Relaxed structures: TaAl3

Hydrostatic pressure was applied to TaAl3. The atoms and the lattice relaxed at each pressure.

TaAl3 (I4/mmm), at 3 GPa, relaxed in PBEsol (our DFT code):
{"group": "I4/mmm", "cell": {"a": 3.803, "c": 8.44}, "sites": [["Al", "2b", 0, 0, 0.5], ["Al", "4d", 0, 0.5, 0.25], ["Ta", "2a", 0, 0, 0]]}

TaAl3 (I4/mmm), at 3 GPa, relaxed in rev-vdW-DF2 (VASP):
{"group": "I4/mmm", "cell": {"a": 3.819, "c": 8.481}, "sites": [["Al", "2b", 0, 0, 0.5], ["Al", "4d", 0, 0.5, 0.25], ["Ta", "2a", 0, 0, 0]]}

TaAl3 (I4/mmm), at 3 GPa, relaxed in r2SCAN (our DFT code):
{"group": "I4/mmm", "cell": {"a": 3.81, "c": 8.446}, "sites": [["Al", "2b", 0, 0, 0.5], ["Al", "4d", 0, 0.5, 0.25], ["Ta", "2a", 0, 0, 0]]}

TaAl3 (I4/mmm), at 3 GPa, relaxed in PBE (CP2K):
{"group": "I4/mmm", "cell": {"a": 3.829, "c": 8.499}, "sites": [["Al", "2b", 0, 0, 0.5], ["Al", "4d", 0, 0.5, 0.25], ["Ta", "2a", 0, 0, 0]]}

TaAl3 (I4/mmm), at 6 GPa, relaxed in PBEsol (our DFT code):
{"group": "I4/mmm", "cell": {"a": 3.779, "c": 8.385}, "sites": [["Al", "2b", 0, 0, 0.5], ["Al", "4d", 0, 0.5, 0.25], ["Ta", "2a", 0, 0, 0]]}

TaAl3 (I4/mmm), at 6 GPa, relaxed in rev-vdW-DF2 (VASP):
{"group": "I4/mmm", "cell": {"a": 3.794, "c": 8.423}, "sites": [["Al", "2b", 0, 0, 0.5], ["Al", "4d", 0, 0.5, 0.25], ["Ta", "2a", 0, 0, 0]]}

TaAl3 (I4/mmm), at 6 GPa, relaxed in r2SCAN (our DFT code):
{"group": "I4/mmm", "cell": {"a": 3.787, "c": 8.392}, "sites": [["Al", "2b", 0, 0, 0.5], ["Al", "4d", 0, 0.5, 0.25], ["Ta", "2a", 0, 0, 0]]}

TaAl3 (I4/mmm), at 6 GPa, relaxed in PBE (CP2K):
{"group": "I4/mmm", "cell": {"a": 3.804, "c": 8.44}, "sites": [["Al", "2b", 0, 0, 0.5], ["Al", "4d", 0, 0.5, 0.25], ["Ta", "2a", 0, 0, 0]]}

TaAl3 (I4/mmm), at 9 GPa, relaxed in PBEsol (our DFT code):
{"group": "I4/mmm", "cell": {"a": 3.757, "c": 8.333}, "sites": [["Al", "2b", 0, 0, 0.5], ["Al", "4d", 0, 0.5, 0.25], ["Ta", "2a", 0, 0, 0]]}

TaAl3 (I4/mmm), at 9 GPa, relaxed in rev-vdW-DF2 (VASP):
{"group": "I4/mmm", "cell": {"a": 3.771, "c": 8.369}, "sites": [["Al", "2b", 0, 0, 0.5], ["Al", "4d", 0, 0.5, 0.25], ["Ta", "2a", 0, 0, 0]]}

TaAl3 (I4/mmm), at 9 GPa, relaxed in r2SCAN (our DFT code):
{"group": "I4/mmm", "cell": {"a": 3.765, "c": 8.342}, "sites": [["Al", "2b", 0, 0, 0.5], ["Al", "4d", 0, 0.5, 0.25], ["Ta", "2a", 0, 0, 0]]}

TaAl3 (I4/mmm), at 9 GPa, relaxed in PBE (CP2K):
{"group": "I4/mmm", "cell": {"a": 3.781, "c": 8.386}, "sites": [["Al", "2b", 0, 0, 0.5], ["Al", "4d", 0, 0.5, 0.25], ["Ta", "2a", 0, 0, 0]]}
